Trigonal Mg4PdPtCu6 from first principles

Mg4PdPtCu6 was modelled from Mg2NiCu3 (R-3m) by replacing Ni by Pd, then making a 1 + 1 superlattice of Pd and Pt (0001) planes ({111} on the underlying cubic axes).

How was it computed?
r2SCAN: meta-GGA DFT (VASP), gave the structure
HSE06: hybrid DFT (VASP), at the r2SCAN geometry
MACE-MPA-0: machine-learned potential, relaxed for itself

Computing times, on virtual CPUs of a shared Intel Xeon server
Method | k-points | One run
r2SCAN (VASP) | 7×7×7 | not given
r2SCAN (GPAW) | 7×7×7 | 16 min on 8 CPUs
r2SCAN+rVV10 (VASP) | 7×7×7 | not given
HSE06 (VASP) | 6×6×6 | not given
MN12-SX (VASP) | 6×6×6 | not given
MACE-MPA-0 | n/a | under 1 s on 1 CPU
One run is the wall time to compute the 12-atom cell from scratch, at fixed geometry with those k-points, plus any analysis of its bands, orbitals and charges, which differs between methods. HSE06 (VASP) takes its exact exchange from every second k-point along each axis. MN12-SX (VASP) takes its exact exchange from every second k-point along each axis.

HSE06 tends to make a metal's bands too wide and its moments too large, so a GGA is often nearer to measurement. The density of states is a broadened average over interpolated bands, and can be 20% or more from the value at the Fermi level itself.

What does the calculation predict?
Property | r2SCAN | HSE06 | MACE-MPA-0
Formation energy (eV/atom) | −0.326 | n/a | −0.323
Volume per atom (Å³) | 14.67 | n/a | 15.14
Bulk modulus (GPa) | n/a | n/a | 100
Density of states within 0.4 eV of E_F (states/eV per atom) | 0.31 | 0.21 | n/a

It has no band gap in r2SCAN. It has none in HSE06 or MN12-SX either.

What is known of its stability?
At 0 K, MACE-MPA-0 finds no imaginary vibration in a supercell of 48 atoms.

Where are the atoms?
The crystal is trigonal (R-3m). Its primitive cell in POSCAR format:
Mg4PdPtCu6
1.0
4.8568 0 0
2.4284 4.2061 0
2.4284 -1.402 8.6202
Mg Pt Pd Cu
4 1 1 6
Direct
0.6266 0.6867 0.0601
0.6248 0.1876 0.5628
0.3752 0.8124 0.4372
0.3734 0.3133 0.9399
0 0 0
0 0.5 0.5
0.0001 0.7498 0.25
0.9999 0.2502 0.75
0.0001 0.2501 0.25
0.9999 0.7499 0.75
0.4998 0.2501 0.25
0.5002 0.7499 0.75